Relaxed structures: SiI3

In SiI3, every I atom was replaced by Cl or Br. Each began in the structure of SiI3, and the atoms and the lattice relaxed within its symmetry.

SiI3 (R-3), relaxed in PBEsol+D3 (GPAW):
{"group": "R-3", "cell": {"a": 7.025, "c": 21.589}, "sites": [["I", "18f", 0.0016, 0.6709, 0.5799], ["Si", "6c", 0, 0, 0.054]]}

SiI3 (R-3), relaxed in vdW-DF2 (SIESTA):
{"group": "R-3", "cell": {"a": 7.31, "c": 22.605}, "sites": [["I", "18f", 0, 0.3385, 0.7531], ["Si", "6c", 0, 0, 0.053]]}

SiCl3 (R-3), relaxed in PBEsol+D3 (GPAW):
{"group": "R-3", "cell": {"a": 6.09, "c": 20.234}, "sites": [["Cl", "18f", 0.0041, 0.3192, 0.0902], ["Si", "6c", 0, 0, 0.0574]]}

SiCl3 (R-3), relaxed in vdW-DF2 (SIESTA):
{"group": "R-3", "cell": {"a": 6.202, "c": 20.625}, "sites": [["Cl", "18f", 0.0047, 0.3245, 0.0895], ["Si", "6c", 0, 0, 0.057]]}

SiBr3 (R-3), relaxed in rev-vdW-DF2 (VASP) (doubtful: two programs disagree under rev-vdW-DF2):
{"group": "R-3", "cell": {"a": 6.565, "c": 21.171}, "sites": [["Br", "18f", 0.0048, 0.324, 0.088], ["Si", "6c", 0, 0, 0.0551]]}

SiBr3 (R-3), relaxed in PBEsol+D3 (GPAW):
{"group": "R-3", "cell": {"a": 6.478, "c": 20.829}, "sites": [["Br", "18f", 0.0042, 0.3268, 0.0888], ["Si", "6c", 0, 0, 0.0558]]}

SiBr3 (R-3), relaxed in vdW-DF2 (SIESTA):
{"group": "R-3", "cell": {"a": 6.666, "c": 21.484}, "sites": [["Br", "18f", 0.0041, 0.6618, 0.7547], ["Si", "6c", 0, 0, 0.0552]]}

SiBr3 (R-3), held on the lattice of SiI3, relaxed in HSE06+D3 (VASP) (doubtful: two programs disagree under rev-vdW-DF2):
{"group": "R-3", "cell": {"a": 7.381, "c": 23.079}, "sites": [["Br", "18f", 0.012, 0.7244, 0.082], ["Si", "6c", 0, 0, 0.0508]]}

SiBr3 (R-3), held on the lattice of SiI3, relaxed in rev-vdW-DF2 (VASP) (doubtful: two programs disagree under rev-vdW-DF2):
{"group": "R-3", "cell": {"a": 7.138, "c": 22.058}, "sites": [["Br", "18f", 0.0165, 0.7131, 0.0858], ["Si", "6c", 0, 0, 0.0533]]}

SiBr3 (R-3), held on the lattice of SiI3, relaxed in r2SCAN+D3(BJ) (VASP) (doubtful: two programs disagree under rev-vdW-DF2):
{"group": "R-3", "cell": {"a": 7.201, "c": 22.319}, "sites": [["Br", "18f", 0.0197, 0.2993, 0.0844], ["Si", "6c", 0, 0, 0.0524]]}

SiBr3 (R-3), held on the lattice of SiI3, relaxed in PBEsol+D3 (GPAW):
{"group": "R-3", "cell": {"a": 7.024, "c": 21.591}, "sites": [["Br", "18f", 0.0197, 0.3853, 0.754], ["Si", "6c", 0, 0, 0.0543]]}

SiBr3 (R-3), held on the lattice of SiI3, relaxed in vdW-DF2 (SIESTA):
{"group": "R-3", "cell": {"a": 7.31, "c": 22.603}, "sites": [["Br", "18f", 0.0181, 0.307, 0.0855], ["Si", "6c", 0, 0, 0.053]]}
